Relaxed structures: PdNiGe

The amount of Mo in PdNiGe was varied, by putting it in place of one Pd atom in cells of 24 and 12 atoms. In each cell the atoms and the lattice relaxed.

Mo substituting for Pd in PdNiGe (P4/nmm), 12.5% Mo, relaxed in r2SCAN:
{"group": "I4mm", "cell": {"a": 7.208, "c": 12.484}, "sites": [["Ge", "2a", 0, 0, 0.3707], ["Ge", "2a", 0, 0, 0.8787], ["Ge", "4b", 0, 0.5, 0.3706], ["Ge", "8c", 0.2495, 0.2495, 0.6275], ["Mo", "2a", 0, 0, 0.0777], ["Ni", "8d", 0, 0.2479, 0.7506], ["Ni", "8d", 0, 0.2511, 0.2492], ["Pd", "2a", 0, 0, 0.571], ["Pd", "4b", 0, 0.5, 0.0679], ["Pd", "8c", 0.2454, 0.2454, 0.429]]}

Mo substituting for Pd in PdNiGe (P4/nmm), 12.5% Mo, relaxed in PBEsol:
{"group": "I4mm", "cell": {"a": 7.156, "c": 12.471}, "sites": [["Ge", "2a", 0, 0, 0.3714], ["Ge", "2a", 0, 0, 0.8789], ["Ge", "4b", 0, 0.5, 0.3716], ["Ge", "8c", 0.2492, 0.2492, 0.6267], ["Mo", "2a", 0, 0, 0.0773], ["Ni", "8d", 0, 0.2481, 0.7507], ["Ni", "8d", 0, 0.251, 0.2491], ["Pd", "2a", 0, 0, 0.571], ["Pd", "4b", 0, 0.5, 0.0682], ["Pd", "8c", 0.2454, 0.2454, 0.429]]}

Mo substituting for Pd in PdNiGe (P4/nmm), 12.5% Mo, relaxed in r2SCAN+rVV10:
{"group": "I4mm", "cell": {"a": 7.178, "c": 12.45}, "sites": [["Ge", "2a", 0, 0, 0.3707], ["Ge", "2a", 0, 0, 0.8788], ["Ge", "4b", 0, 0.5, 0.3709], ["Ge", "8c", 0.2493, 0.2493, 0.6273], ["Mo", "2a", 0, 0, 0.0777], ["Ni", "8d", 0, 0.2479, 0.7507], ["Ni", "8d", 0, 0.2512, 0.2491], ["Pd", "2a", 0, 0, 0.5709], ["Pd", "4b", 0, 0.5, 0.068], ["Pd", "8c", 0.2454, 0.2454, 0.4289]]}

Mo substituting for Pd in PdNiGe (P4/nmm), 12.5% Mo, relaxed in HSE06:
{"group": "I4mm", "cell": {"a": 7.161, "c": 12.539}, "sites": [["Ge", "2a", 0, 0, 0.3693], ["Ge", "2a", 0, 0, 0.8779], ["Ge", "4b", 0, 0.5, 0.3703], ["Ge", "8c", 0.2498, 0.2498, 0.6282], ["Mo", "2a", 0, 0, 0.0749], ["Ni", "8d", 0, 0.2481, 0.7506], ["Ni", "8d", 0, 0.2518, 0.2493], ["Pd", "2a", 0, 0, 0.5702], ["Pd", "4b", 0, 0.5, 0.0669], ["Pd", "8c", 0.2451, 0.2451, 0.4302]]}

Mo substituting for Pd in PdNiGe (P4/nmm), 25% Mo, relaxed in r2SCAN:
12
Lattice="-3.6284 3.6284 0 -3.6284 -3.6284 0 0 3.6284 6.1913" pbc="T T T"
Ni -1.814 -1.794 0.009
Ni -3.608 0 0.009
Ni -0.02 0 0.009
Ni -1.814 1.794 0.009
Ge -3.628 -1.814 1.531
Ge -3.628 1.814 1.531
Mo -5.443 0 2.086
Pd -1.814 0 2.264
Pd -3.628 1.814 4.006
Pd -3.628 5.443 4.006
Ge -1.814 3.628 4.581
Ge -5.443 3.628 4.725

Mo substituting for Pd in PdNiGe (P4/nmm), 25% Mo, relaxed in PBEsol:
12
Lattice="-3.6009 3.6009 0 -3.6009 -3.6009 0 0 3.6009 6.1887" pbc="T T T"
Ni -1.8 -1.784 0.007
Ni -3.584 0 0.007
Ni -0.017 0 0.007
Ni -1.8 1.784 0.007
Ge -3.601 -1.8 1.539
Ge -3.601 1.8 1.539
Mo -5.401 0 2.098
Pd -1.8 0 2.256
Pd -3.601 1.8 4.003
Pd -3.601 5.401 4.003
Ge -1.8 3.601 4.583
Ge -5.401 3.601 4.705

Mo substituting for Pd in PdNiGe (P4/nmm), 25% Mo, relaxed in r2SCAN+rVV10:
12
Lattice="-3.6133 3.6133 0 -3.6133 -3.6133 0 0 3.6133 6.1764" pbc="T T T"
Ni -1.807 -1.787 0.008
Ni -3.593 0 0.008
Ni -0.02 0 0.008
Ni -1.807 1.787 0.008
Ge -3.613 -1.807 1.528
Ge -3.613 1.807 1.528
Mo -5.42 0 2.084
Pd -1.807 0 2.258
Pd -3.613 1.807 3.996
Pd -3.613 5.42 3.996
Ge -1.807 3.613 4.572
Ge -5.42 3.613 4.711

Mo substituting for Pd in PdNiGe (P4/nmm), 25% Mo, relaxed in HSE06:
12
Lattice="-3.6004 3.6004 0 -3.6004 -3.6004 0 0 3.6004 6.2319" pbc="T T T"
Ni -1.8 -1.776 0.008
Ni -3.576 0 0.008
Ni -0.024 0 0.008
Ni -1.8 1.776 0.008
Ge -3.6 -1.8 1.527
Ge -3.6 1.8 1.527
Mo -5.401 0 2.128
Pd -1.8 0 2.31
Pd -3.6 1.8 4.005
Pd -3.6 5.401 4.005
Ge -1.8 3.6 4.615
Ge -5.401 3.6 4.778
